Relaxed structures: TiIrAs

In TiIrAs, a fraction x of the Ir atoms was replaced by Co. Every composition used one cell of 12 atoms with 4 of these sites, and the atoms and the lattice relaxed.

TiIrAs (F-43m), relaxed in HSE06 (VASP):
{"group": "F-43m", "cell": {"a": 5.873}, "sites": [["As", "4b", 0, 0, 0.5], ["Ir", "4d", 0.25, 0.25, 0.75], ["Ti", "4a", 0, 0, 0]]}

TiIrAs (F-43m), relaxed in PBEsol (VASP):
{"group": "F-43m", "cell": {"a": 5.875}, "sites": [["As", "4b", 0, 0, 0.5], ["Ir", "4d", 0.25, 0.25, 0.75], ["Ti", "4a", 0, 0, 0]]}

TiIrAs (F-43m), relaxed in LDA (GPAW):
{"group": "F-43m", "cell": {"a": 5.831}, "sites": [["As", "4b", 0, 0, 0.5], ["Ir", "4d", 0.25, 0.25, 0.75], ["Ti", "4a", 0, 0, 0]]}

TiIrAs (F-43m), relaxed in MS1 (VASP):
{"group": "F-43m", "cell": {"a": 5.888}, "sites": [["As", "4b", 0, 0, 0.5], ["Ir", "4d", 0.25, 0.25, 0.75], ["Ti", "4a", 0, 0, 0]]}

Ti4CoIr3As4 (P-43m), relaxed in PBEsol (VASP):
{"group": "P-43m", "cell": {"a": 5.797}, "sites": [["As", "4e", 0.2581, 0.2581, 0.2581], ["Co", "1b", 0.5, 0.5, 0.5], ["Ir", "3d", 0, 0, 0.5], ["Ti", "4e", 0.257, 0.257, 0.743]]}

Ti4CoIr3As4 (P-43m), relaxed in r2SCAN (VASP):
{"group": "P-43m", "cell": {"a": 5.827}, "sites": [["As", "4e", 0.258, 0.258, 0.258], ["Co", "1b", 0.5, 0.5, 0.5], ["Ir", "3d", 0, 0, 0.5], ["Ti", "4e", 0.2568, 0.2568, 0.7432]]}

Ti2CoIrAs2 (P-4m2), relaxed in HSE06 (VASP):
{"group": "P-4m2", "cell": {"a": 4.015, "c": 5.776}, "sites": [["As", "2g", 0, 0.5, 0.7361], ["Co", "1c", 0.5, 0.5, 0.5], ["Ir", "1a", 0, 0, 0], ["Ti", "2g", 0, 0.5, 0.2655]]}

Ti2CoIrAs2 (P-4m2), relaxed in PBEsol (VASP):
{"group": "P-4m2", "cell": {"a": 4.014, "c": 5.793}, "sites": [["As", "2g", 0, 0.5, 0.735], ["Co", "1c", 0.5, 0.5, 0.5], ["Ir", "1a", 0, 0, 0], ["Ti", "2g", 0, 0.5, 0.2649]]}

Ti2CoIrAs2 (P-4m2), relaxed in r2SCAN (VASP):
{"group": "P-4m2", "cell": {"a": 4.039, "c": 5.815}, "sites": [["As", "2g", 0, 0.5, 0.7353], ["Co", "1c", 0.5, 0.5, 0.5], ["Ir", "1a", 0, 0, 0], ["Ti", "2g", 0, 0.5, 0.2645]]}

Ti2CoIrAs2 (P-4m2), relaxed in LDA (GPAW):
{"group": "P-4m2", "cell": {"a": 3.981, "c": 5.753}, "sites": [["As", "2g", 0, 0.5, 0.7348], ["Co", "1c", 0.5, 0.5, 0.5], ["Ir", "1a", 0, 0, 0], ["Ti", "2g", 0, 0.5, 0.2653]]}

Ti2CoIrAs2 (P-4m2), relaxed in MS1 (VASP):
{"group": "P-4m2", "cell": {"a": 4.036, "c": 5.786}, "sites": [["As", "2g", 0, 0.5, 0.737], ["Co", "1c", 0.5, 0.5, 0.5], ["Ir", "1a", 0, 0, 0], ["Ti", "2g", 0, 0.5, 0.2641]]}

Ti4Co3IrAs4 (P-43m), relaxed in PBEsol (VASP):
{"group": "P-43m", "cell": {"a": 5.632}, "sites": [["As", "4e", 0.2566, 0.2566, 0.7434], ["Co", "3c", 0, 0.5, 0.5], ["Ir", "1a", 0, 0, 0], ["Ti", "4e", 0.2577, 0.2577, 0.2577]]}

Ti4Co3IrAs4 (P-43m), relaxed in r2SCAN (VASP):
{"group": "P-43m", "cell": {"a": 5.661}, "sites": [["As", "4e", 0.2564, 0.2564, 0.7436], ["Co", "3c", 0, 0.5, 0.5], ["Ir", "1a", 0, 0, 0], ["Ti", "4e", 0.2576, 0.2576, 0.2576]]}

TiCoAs (F-43m), relaxed in HSE06 (VASP):
{"group": "F-43m", "cell": {"a": 5.527}, "sites": [["As", "4b", 0, 0, 0.5], ["Co", "4d", 0.25, 0.25, 0.75], ["Ti", "4a", 0, 0, 0]]}

TiCoAs (F-43m), relaxed in LDA (GPAW):
{"group": "F-43m", "cell": {"a": 5.494}, "sites": [["As", "4b", 0, 0, 0.5], ["Co", "4d", 0.25, 0.25, 0.75], ["Ti", "4a", 0, 0, 0]]}

TiCoAs (F-43m), relaxed in MS1 (VASP):
{"group": "F-43m", "cell": {"a": 5.558}, "sites": [["As", "4b", 0, 0, 0.5], ["Co", "4d", 0.25, 0.25, 0.75], ["Ti", "4a", 0, 0, 0]]}
